Monoclinic RbAgInCl6 from first principles

The starting structure is a calculated one from the Alexandria database (agm005099126).

We optimised the atoms and lattice with plane-wave r2SCAN in our DFT code, keeping the symmetry. For comparison we relaxed it with PBEsol (our DFT code), the machine-learned potential PET-OMat-S and r2SCAN+D3(BJ)-ATM (our DFT code).

Computing times, on virtual CPUs of a shared AMD EPYC server
Method | k-points | One run
r2SCAN (our DFT code) | 6×6×5 | 2.6 min on 1 CPU
r2SCAN (VASP) | 6×6×5 | not given
PBEsol (our DFT code) | 6×6×5 | 86 s on 1 CPU
MS0 (VASP) | 6×6×5 | not given
r2SCAN+D3(BJ)-ATM (our DFT code) | 6×6×5 | 85 s on 1 CPU
HSE06 (our DFT code) | 6×6×5 | 99 s on 8 CPUs
PET-OMat-S | n/a | under 1 s on 1 CPU
One run is the wall time to compute the 9-atom cell from scratch, at fixed geometry with those k-points, plus any analysis of its bands, orbitals and charges, which differs between methods.

The density of states is a broadened average over interpolated bands, and can be 20% or more from the value at the Fermi level itself.

{"space_group": "C2 (No. 5)", "abc_angstrom": [6.994, 11.096, 7.277], "angles": [90, 94.1, 90], "sites": [["Cl", "4c", 0.379, 0.016, 0.2957], ["Cl", "4c", 0.1672, 0.203, 0.7248], ["Cl", "4c", 0.3069, 0.3368, 0.321], ["Rb", "2a", 0, 0.9983, 0], ["Ag", "2b", 0, 0.6822, 0.5], ["In", "2b", 0, 0.3381, 0.5]]}

Property | r2SCAN | PBEsol | PET-OMat-S | r2SCAN+D3(BJ)-ATM
Formation energy (eV/atom) | −1.295 | −1.109 | −1.250 | −1.331
Volume per atom (Å³) | 31.29 | 30.59 | 32.61 | 30.45
Bulk modulus (GPa) | n/a | 15 | 13 | n/a
Density of states at E_F (states/eV per atom) | 0.61 | 0.60 | n/a | 0.60
Shear modulus (GPa) | n/a | 6 | 6 | n/a
Debye temperature from elasticity (K) | n/a | 143 | 146 | n/a
Highest phonon at Γ (cm⁻¹) | n/a | 282 | 272 | n/a

It has no band gap in r2SCAN, and the states at the Fermi level are mainly Cl p and Ag d. It has none in HSE06 either.

At 0 K, PBEsol finds no imaginary vibration at the zone centre.